Relaxed structures: Ga3AlN4

In Ga3AlN4, every N atom was replaced by P or As. Each began in the structure of Ga3AlN4, and the atoms and the lattice relaxed within its symmetry.

Ga3AlP4 (P3m1), relaxed in PBEsol (VASP):
{"group": "P3m1", "cell": {"a": 3.839, "c": 25.297}, "sites": [["Al", "1b", "1/3", "2/3", 0.7497], ["Al", "1c", "2/3", "1/3", 0.8753], ["Ga", "1b", "1/3", "2/3", 0.0008], ["Ga", "1b", "1/3", "2/3", 0.2503], ["Ga", "1b", "1/3", "2/3", 0.4997], ["Ga", "1c", "2/3", "1/3", 0.1255], ["Ga", "1c", "2/3", "1/3", 0.375], ["Ga", "1c", "2/3", "1/3", 0.6245], ["P", "1b", "1/3", "2/3", 0.0942], ["P", "1b", "1/3", "2/3", 0.3437], ["P", "1b", "1/3", "2/3", 0.5932], ["P", "1b", "1/3", "2/3", 0.8435], ["P", "1c", "2/3", "1/3", 0.2189], ["P", "1c", "2/3", "1/3", 0.4684], ["P", "1c", "2/3", "1/3", 0.718], ["P", "1c", "2/3", "1/3", 0.9692]]}

Ga3AlAs4 (P3m1), relaxed in PBEsol (VASP):
{"group": "P3m1", "cell": {"a": 3.996, "c": 26.327}, "sites": [["Al", "1b", "1/3", "2/3", 0.7498], ["Al", "1c", "2/3", "1/3", 0.8751], ["As", "1b", "1/3", "2/3", 0.0939], ["As", "1b", "1/3", "2/3", 0.3437], ["As", "1b", "1/3", "2/3", 0.5935], ["As", "1b", "1/3", "2/3", 0.8435], ["As", "1c", "2/3", "1/3", 0.2188], ["As", "1c", "2/3", "1/3", 0.4686], ["As", "1c", "2/3", "1/3", 0.7184], ["As", "1c", "2/3", "1/3", 0.9688], ["Ga", "1b", "1/3", "2/3", 0.0005], ["Ga", "1b", "1/3", "2/3", 0.2502], ["Ga", "1b", "1/3", "2/3", 0.5], ["Ga", "1c", "2/3", "1/3", 0.1253], ["Ga", "1c", "2/3", "1/3", 0.3751], ["Ga", "1c", "2/3", "1/3", 0.6249]]}
